Relaxed structures: Sb2Te3

In Sb2Te3, one Sb atom in 14 was replaced by Hg or Bi. All runs used one cell of 35 atoms, in which the atoms and the lattice relaxed.

Sb2Te3 (R-3m), relaxed in rev-vdW-DF2 (VASP):
{"group": "R-3m", "cell": {"a": 4.322, "c": 30.233}, "sites": [["Sb", "6c", 0, 0, 0.3989], ["Te", "3a", 0, 0, 0], ["Te", "6c", 0, 0, 0.2109]]}

Hg substituting for Sb in Sb2Te3 (R-3m), 1 in 14, relaxed in r2SCAN+rVV10 (VASP):
{"group": "R3", "cell": {"a": 11.327, "c": 31.092}, "sites": [["Hg", "3a", 0, 0, 0.7165], ["Sb", "3a", 0, 0, 0.8866], ["Sb", "9b", 0.0448, 0.8073, 0.5533], ["Sb", "9b", 0.0483, 0.8101, 0.3476], ["Sb", "9b", 0.1325, 0.4279, 0.8904], ["Sb", "9b", 0.1426, 0.4289, 0.6804], ["Te", "3a", 0, 0, 0.0683], ["Te", "3a", 0, 0, 0.2842], ["Te", "3a", 0, 0, 0.4987], ["Te", "9b", 0.0457, 0.809, 0.951], ["Te", "9b", 0.0491, 0.8127, 0.1675], ["Te", "9b", 0.052, 0.7914, 0.7384], ["Te", "9b", 0.1422, 0.4297, 0.0692], ["Te", "9b", 0.1422, 0.428, 0.4992], ["Te", "9b", 0.1484, 0.4346, 0.2849]]}

Hg substituting for Sb in Sb2Te3 (R-3m), 1 in 14, relaxed in rev-vdW-DF2 (VASP):
{"group": "R3", "cell": {"a": 11.383, "c": 30.335}, "sites": [["Hg", "3a", 0, 0, 0.6973], ["Sb", "3a", 0, 0, 0.8856], ["Sb", "9b", 0.0465, 0.8089, 0.5527], ["Sb", "9b", 0.047, 0.8087, 0.3507], ["Sb", "9b", 0.1363, 0.4288, 0.8884], ["Sb", "9b", 0.1437, 0.4285, 0.6836], ["Te", "3a", 0, 0, 0.0737], ["Te", "3a", 0, 0, 0.2847], ["Te", "3a", 0, 0, 0.4956], ["Te", "9b", 0.0468, 0.8094, 0.9515], ["Te", "9b", 0.0472, 0.8108, 0.1637], ["Te", "9b", 0.0495, 0.8005, 0.7412], ["Te", "9b", 0.1419, 0.4286, 0.0742], ["Te", "9b", 0.1423, 0.4283, 0.4959], ["Te", "9b", 0.1477, 0.4341, 0.2857]]}

Bi substituting for Sb in Sb2Te3 (R-3m), 1 in 14, relaxed in r2SCAN+rVV10 (VASP):
{"group": "R3", "cell": {"a": 11.375, "c": 31.016}, "sites": [["Bi", "3a", 0, 0, 0.3167], ["Sb", "3a", 0, 0, 0.1116], ["Sb", "9b", 0.048, 0.2373, 0.9839], ["Sb", "9b", 0.0492, 0.2378, 0.7785], ["Sb", "9b", 0.1419, 0.7118, 0.317], ["Sb", "9b", 0.1436, 0.7148, 0.1112], ["Te", "3a", 0, 0, 0.4994], ["Te", "3a", 0, 0, 0.7145], ["Te", "3a", 0, 0, 0.9292], ["Te", "9b", 0.0462, 0.2375, 0.5958], ["Te", "9b", 0.0473, 0.2379, 0.1664], ["Te", "9b", 0.0482, 0.24, 0.3814], ["Te", "9b", 0.1368, 0.7158, 0.928], ["Te", "9b", 0.1428, 0.7137, 0.7144], ["Te", "9b", 0.1441, 0.7161, 0.4996]]}

Bi substituting for Sb in Sb2Te3 (R-3m), 1 in 14, relaxed in rev-vdW-DF2 (VASP):
{"group": "R3", "cell": {"a": 11.452, "c": 30.315}, "sites": [["Bi", "3a", 0, 0, 0.0295], ["Sb", "3a", 0, 0, 0.8274], ["Sb", "9b", 0.0476, 0.2373, 0.6965], ["Sb", "9b", 0.0494, 0.2382, 0.4943], ["Sb", "9b", 0.1422, 0.7123, 0.0298], ["Sb", "9b", 0.1433, 0.7145, 0.8272], ["Te", "3a", 0, 0, 0.2172], ["Te", "3a", 0, 0, 0.4288], ["Te", "3a", 0, 0, 0.6398], ["Te", "9b", 0.0464, 0.2376, 0.3065], ["Te", "9b", 0.0474, 0.2377, 0.8841], ["Te", "9b", 0.0483, 0.2404, 0.0958], ["Te", "9b", 0.1378, 0.7156, 0.6389], ["Te", "9b", 0.1427, 0.7136, 0.4286], ["Te", "9b", 0.1444, 0.7166, 0.2173]]}
